Relaxed structures: YAu2Ga2

In YAu2Ga2, one Ga atom in 10 was replaced by Li, Al or Zn. All runs used one cell of 25 atoms, in which the atoms and the lattice relaxed.

Li substituting for Ga in YAu2Ga2 (I4/mmm), 1 in 10, relaxed in r2SCAN:
{"group": "I-4", "cell": {"a": 8.924, "c": 12.328}, "sites": [["Au", "4e", 0, 0, 0.1104], ["Au", "8g", 0.0962, 0.7037, 0.6106], ["Au", "8g", 0.1016, 0.6989, 0.3899], ["Ga", "2d", 0, 0.5, 0.75], ["Ga", "8g", 0.0971, 0.2042, 0.2504], ["Ga", "8g", 0.1021, 0.1996, 0.7521], ["Li", "2c", 0, 0.5, 0.25], ["Y", "2b", 0, 0, 0.5], ["Y", "8g", 0.0985, 0.7, 0.9997]]}

Li substituting for Ga in YAu2Ga2 (I4/mmm), 1 in 10, relaxed in PBEsol:
{"group": "I-4", "cell": {"a": 8.839, "c": 12.32}, "sites": [["Au", "4e", 0, 0, 0.1095], ["Au", "8g", 0.0976, 0.7036, 0.6099], ["Au", "8g", 0.1012, 0.6989, 0.3911], ["Ga", "2d", 0, 0.5, 0.75], ["Ga", "8g", 0.0968, 0.2056, 0.2501], ["Ga", "8g", 0.1011, 0.1994, 0.7515], ["Li", "2c", 0, 0.5, 0.25], ["Y", "2b", 0, 0, 0.5], ["Y", "8g", 0.0987, 0.6998, 0.9993]]}

Al substituting for Ga in YAu2Ga2 (I4/mmm), 1 in 10, relaxed in r2SCAN:
{"group": "I-4", "cell": {"a": 9.035, "c": 12.068}, "sites": [["Al", "2c", 0, 0.5, 0.25], ["Au", "4e", 0, 0, 0.1121], ["Au", "8g", 0.098, 0.6962, 0.387], ["Au", "8g", 0.1015, 0.7003, 0.6114], ["Ga", "2d", 0, 0.5, 0.75], ["Ga", "8g", 0.0993, 0.1999, 0.7488], ["Ga", "8g", 0.0999, 0.2003, 0.2501], ["Y", "2b", 0, 0, 0.5], ["Y", "8g", 0.0999, 0.7002, 0.9984]]}

Al substituting for Ga in YAu2Ga2 (I4/mmm), 1 in 10, relaxed in PBEsol:
{"group": "I-4", "cell": {"a": 8.936, "c": 12.104}, "sites": [["Al", "2c", 0, 0.5, 0.25], ["Au", "4e", 0, 0, 0.1107], ["Au", "8g", 0.0968, 0.6962, 0.3886], ["Au", "8g", 0.1021, 0.7005, 0.6102], ["Ga", "2d", 0, 0.5, 0.75], ["Ga", "8g", 0.0995, 0.1996, 0.7485], ["Ga", "8g", 0.1003, 0.2003, 0.2495], ["Y", "2b", 0, 0, 0.5], ["Y", "8g", 0.1001, 0.7003, 0.9974]]}

Zn substituting for Ga in YAu2Ga2 (I4/mmm), 1 in 10, relaxed in r2SCAN:
{"group": "I-4", "cell": {"a": 8.98, "c": 12.198}, "sites": [["Au", "4e", 0, 0, 0.1112], ["Au", "8g", 0.0997, 0.7017, 0.612], ["Au", "8g", 0.1002, 0.6999, 0.3901], ["Ga", "2d", 0, 0.5, 0.75], ["Ga", "8g", 0.0984, 0.2036, 0.2496], ["Ga", "8g", 0.1005, 0.199, 0.7503], ["Y", "2b", 0, 0, 0.5], ["Y", "8g", 0.099, 0.6997, 0.9998], ["Zn", "2c", 0, 0.5, 0.25]]}

Zn substituting for Ga in YAu2Ga2 (I4/mmm), 1 in 10, relaxed in PBEsol:
{"group": "I-4", "cell": {"a": 8.876, "c": 12.243}, "sites": [["Au", "4e", 0, 0, 0.1099], ["Au", "8g", 0.1001, 0.6998, 0.3916], ["Au", "8g", 0.1005, 0.7019, 0.611], ["Ga", "2d", 0, 0.5, 0.75], ["Ga", "8g", 0.0979, 0.2044, 0.2494], ["Ga", "8g", 0.1002, 0.1989, 0.7499], ["Y", "2b", 0, 0, 0.5], ["Y", "8g", 0.099, 0.6994, 0.9998], ["Zn", "2c", 0, 0.5, 0.25]]}
